Relaxed structures: In5Ga3Te8

One point defect at a time was put into In5Ga3Te8: Ga-on-Te antisite (next to 1 Ga and 5 In); In-on-Te antisite (next to 1 Ga and 5 In). The perfect cell has 32 atoms. Its lattice was held, and the atoms relaxed.

A neutral Ga-on-Te antisite (next to 1 Ga and 5 In) in In5Ga3Te8 (I4/mmm), 32-atom cell, relaxed in r2SCAN:
{"group": "P4mm", "cell": {"a": 8.661, "c": 12.152}, "sites": [["Ga", "1a", 0, 0, 0.7431], ["Ga", "1a", 0, 0, 0.9616], ["Ga", "1b", 0.5, 0.5, 0.4995], ["Ga", "2c", 0, 0.5, 0.0006], ["Ga", "2c", 0, 0.5, 0.5021], ["In", "1a", 0, 0, 0.5102], ["In", "1b", 0.5, 0.5, 0.9984], ["In", "4d", 0.2354, 0.2354, 0.7497], ["In", "4d", 0.2499, 0.2499, 0.2512], ["Te", "1a", 0, 0, 0.2593], ["Te", "1b", 0.5, 0.5, 0.2527], ["Te", "1b", 0.5, 0.5, 0.7475], ["Te", "2c", 0, 0.5, 0.2518], ["Te", "2c", 0, 0.5, 0.7515], ["Te", "4d", 0.2467, 0.2467, 0.0025], ["Te", "4d", 0.2565, 0.2565, 0.5004]]}

A neutral Ga-on-Te antisite (next to 1 Ga and 5 In) in In5Ga3Te8 (I4/mmm), 32-atom cell, relaxed in PBEsol:
{"group": "P4mm", "cell": {"a": 8.557, "c": 12.029}, "sites": [["Ga", "1a", 0, 0, 0.7504], ["Ga", "1a", 0, 0, 0.973], ["Ga", "1b", 0.5, 0.5, 0.4996], ["Ga", "2c", 0, 0.5, 0.5018], ["Ga", "2c", 0, 0.5, 0.9999], ["In", "1a", 0, 0, 0.5123], ["In", "1b", 0.5, 0.5, 0.9987], ["In", "4d", 0.2362, 0.2362, 0.7498], ["In", "4d", 0.2498, 0.2498, 0.2506], ["Te", "1a", 0, 0, 0.2509], ["Te", "1b", 0.5, 0.5, 0.2537], ["Te", "1b", 0.5, 0.5, 0.7459], ["Te", "2c", 0, 0.5, 0.2513], ["Te", "2c", 0, 0.5, 0.7507], ["Te", "4d", 0.2466, 0.2466, 0.0018], ["Te", "4d", 0.2567, 0.2567, 0.4998]]}

A neutral In-on-Te antisite (next to 1 Ga and 5 In) in In5Ga3Te8 (I4/mmm), 32-atom cell, relaxed in r2SCAN:
{"group": "P4mm", "cell": {"a": 8.661, "c": 12.152}, "sites": [["Ga", "1a", 0, 0, 0.9957], ["Ga", "1b", 0.5, 0.5, 0.4963], ["Ga", "2c", 0, 0.5, 0.5005], ["Ga", "2c", 0, 0.5, 0.9993], ["In", "1a", 0, 0, 0.5085], ["In", "1a", 0, 0, 0.759], ["In", "1b", 0.5, 0.5, 0.0008], ["In", "4d", 0.2437, 0.2437, 0.749], ["In", "4d", 0.251, 0.251, 0.2497], ["Te", "1a", 0, 0, 0.2454], ["Te", "1b", 0.5, 0.5, 0.253], ["Te", "1b", 0.5, 0.5, 0.7466], ["Te", "2c", 0, 0.5, 0.251], ["Te", "2c", 0, 0.5, 0.7493], ["Te", "4d", 0.2494, 0.2494, 0.002], ["Te", "4d", 0.256, 0.256, 0.4979]]}

A neutral In-on-Te antisite (next to 1 Ga and 5 In) in In5Ga3Te8 (I4/mmm), 32-atom cell, relaxed in PBEsol:
{"group": "P4mm", "cell": {"a": 8.557, "c": 12.029}, "sites": [["Ga", "1a", 0, 0, 0.998], ["Ga", "1b", 0.5, 0.5, 0.4971], ["Ga", "2c", 0, 0.5, 0.5004], ["Ga", "2c", 0, 0.5, 0.9989], ["In", "1a", 0, 0, 0.5091], ["In", "1a", 0, 0, 0.7613], ["In", "1b", 0.5, 0.5, 0.0012], ["In", "4d", 0.2449, 0.2449, 0.7487], ["In", "4d", 0.2508, 0.2508, 0.2494], ["Te", "1a", 0, 0, 0.2456], ["Te", "1b", 0.5, 0.5, 0.2542], ["Te", "1b", 0.5, 0.5, 0.7454], ["Te", "2c", 0, 0.5, 0.2506], ["Te", "2c", 0, 0.5, 0.7491], ["Te", "4d", 0.248, 0.248, 0.0013], ["Te", "4d", 0.2567, 0.2567, 0.498]]}
